Computed properties of Cd2GeSiSb4 (I-4)

Cd2GeSiSb4 was modelled from Cd2GeSiAs4 (I-4) by replacing As by Sb.

Method
The DFT code relaxed the cell in r2SCAN, with the DFT code's soft PAW datasets, plane waves to 500 eV, Gaussian smearing of 0.1 eV. A copy was also relaxed with the hybrid HSE06.

Computing times, on virtual CPUs of a shared AMD EPYC server
Method | k-points | One run
r2SCAN | 8×8×8 | 3.9 min on 1 CPU
HSE03+SOC | 5×5×5 | 2.2 min on 16 CPUs
HSE06 | 8×8×8 | 77 s on 16 CPUs
One run is the wall time to compute the 8-atom cell from scratch, at fixed geometry with those k-points, plus any analysis of its bands, orbitals and charges, which differs between methods.

Spin-orbit coupling is left out of the properties listed below, though the crystal holds Sb. For the thermal conductivity, force constants were fitted to randomly displaced supercells, with k-meshes of their own, for the phonons' Boltzmann equation with three-phonon, four-phonon and isotope scattering. The crystal is perfect, ordered and at its 0 K volume, and conduction and scattering by electrons are left out. With r2SCAN or PBEsol, half of about 90 measured crystals came within a fifth and nine in ten within a factor of 2, not counting the softest and most anharmonic, for which no value is given. Where a gap was too narrow for Born charges, long-range dipole forces are left out, which in tests changed a value by up to about 10%. A random alloy can conduct several times less than an ordered one, and tens of times less if its masses differ widely. A learned potential lacks long-range dipole forces, and is typically 10 to 25% from DFT.

Structure
data_Cd2GeSiSb4
_symmetry_space_group_name_H-M 'I-4'
_symmetry_Int_Tables_number 82
_cell_length_a 6.373
_cell_length_b 6.373
_cell_length_c 12.195
_cell_angle_alpha 90
_cell_angle_beta 90
_cell_angle_gamma 90
loop_
_atom_site_label
_atom_site_fract_x
_atom_site_fract_y
_atom_site_fract_z
Si1 0 0.5 0.25
Ge1 0 0 0.5
Sb1 0.225 0.2547 0.3729
Cd1 0 0 0
Cd2 0.5 0 0.25

Stability
At 0 K, r2SCAN finds no imaginary vibration at the zone centre.

Properties
Method | Band gap (eV) | Formation energy (eV/atom) | Volume per atom (Å³) | Mean lattice thermal conductivity at 300 K (W/(m K))
r2SCAN | 0.16 | −0.004 | 30.95 | 5.91
HSE06 | 0.47 | −0.017 | 30.88 | n/a

The r2SCAN gap is so narrow that the bands may be crossed or inverted.